Relaxed structures: Sr2MgGa7

Superlattices of Sr2MgGa7 and Ca2MgGa7 were built with (001) interfaces. Each has n planes of Sr and then n of Ca, and n was varied. Each stands free: its atoms and lattice relaxed, so the two kinds of layer share one in-plane lattice. The two pure crystals are given unstrained, in the same structure.

Sr2MgGa7 (P-4m2), relaxed in PBEsol (GPAW):
{"group": "P-4m2", "cell": {"a": 4.387, "c": 11.074}, "sites": [["Ga", "1b", 0.5, 0.5, 0], ["Ga", "1c", 0.5, 0.5, 0.5], ["Ga", "1d", 0, 0, 0.5], ["Ga", "2g", 0, 0.5, 0.6314], ["Ga", "2g", 0, 0.5, 0.8587], ["Mg", "1a", 0, 0, 0], ["Sr", "2g", 0, 0.5, 0.2594]]}

SrCaMgGa7 (Pmm2), 1 + 1 superlattice, relaxed in PBEsol (GPAW):
{"group": "Pmm2", "cell": {"a": 4.321, "b": 4.353, "c": 11.063}, "sites": [["Ca", "1c", 0.5, 0, 0.7395], ["Ga", "1a", 0, 0, 0.5031], ["Ga", "1b", 0, 0.5, 0.6343], ["Ga", "1b", 0, 0.5, 0.8566], ["Ga", "1c", 0.5, 0, 0.1413], ["Ga", "1c", 0.5, 0, 0.369], ["Ga", "1d", 0.5, 0.5, 0.502], ["Ga", "1d", 0.5, 0.5, 0.9982], ["Mg", "1a", 0, 0, 0.997], ["Sr", "1b", 0, 0.5, 0.2591]]}

SrCaMgGa7 (P-4m2), 2 + 2 superlattice, relaxed in PBEsol (GPAW):
{"group": "P-4m2", "cell": {"a": 4.338, "c": 22.112}, "sites": [["Ca", "2g", 0, 0.5, 0.8815], ["Ga", "1a", 0, 0, 0], ["Ga", "1b", 0.5, 0.5, 0], ["Ga", "1c", 0.5, 0.5, 0.5], ["Ga", "1d", 0, 0, 0.5], ["Ga", "2f", 0.5, 0.5, 0.2479], ["Ga", "2g", 0, 0.5, 0.066], ["Ga", "2g", 0, 0.5, 0.1772], ["Ga", "2g", 0, 0.5, 0.5665], ["Ga", "2g", 0, 0.5, 0.6805], ["Mg", "2e", 0, 0, 0.2477], ["Sr", "2g", 0, 0.5, 0.3783]]}

Ca2MgGa7 (P-4m2), relaxed in PBEsol (GPAW):
{"group": "P-4m2", "cell": {"a": 4.285, "c": 11.05}, "sites": [["Ca", "2g", 0, 0.5, 0.2602], ["Ga", "1b", 0.5, 0.5, 0], ["Ga", "1c", 0.5, 0.5, 0.5], ["Ga", "1d", 0, 0, 0.5], ["Ga", "2g", 0, 0.5, 0.634], ["Ga", "2g", 0, 0.5, 0.8564], ["Mg", "1a", 0, 0, 0]]}
